Relaxed structures: CoNi2Si6

Biaxial strain was applied to CoNi2Si6 in the (001) plane. Positive strain is tensile. Indices refer to the conventional cell of the ordered crystal (Immm). On the cubic axes of the simpler crystal in which Co and Ni aren't told apart, (001) is of the type {110}. The atoms and the rest of the lattice relaxed, so that the only stress is the imposed one.

CoNi2Si6 (Immm), +3% biaxial strain in the (001) plane, relaxed in PBEsol (VASP):
{"group": "Immm", "cell": {"a": 3.893, "b": 5.51, "c": 11.089}, "sites": [["Co", "2a", 0, 0, 0], ["Ni", "4i", 0, 0, 0.3332], ["Si", "4h", 0, 0.2603, 0.5], ["Si", "8l", 0, 0.2544, 0.1651]]}

CoNi2Si6 (Immm), +3% biaxial strain in the (001) plane, other dimensions held, relaxed in PBEsol (VASP):
{"group": "Immm", "cell": {"a": 3.893, "b": 5.51, "c": 11.315}, "sites": [["Co", "2a", 0, 0, 0], ["Ni", "4i", 0, 0, 0.3331], ["Si", "4h", 0, 0.2578, 0.5], ["Si", "8l", 0, 0.252, 0.165]]}
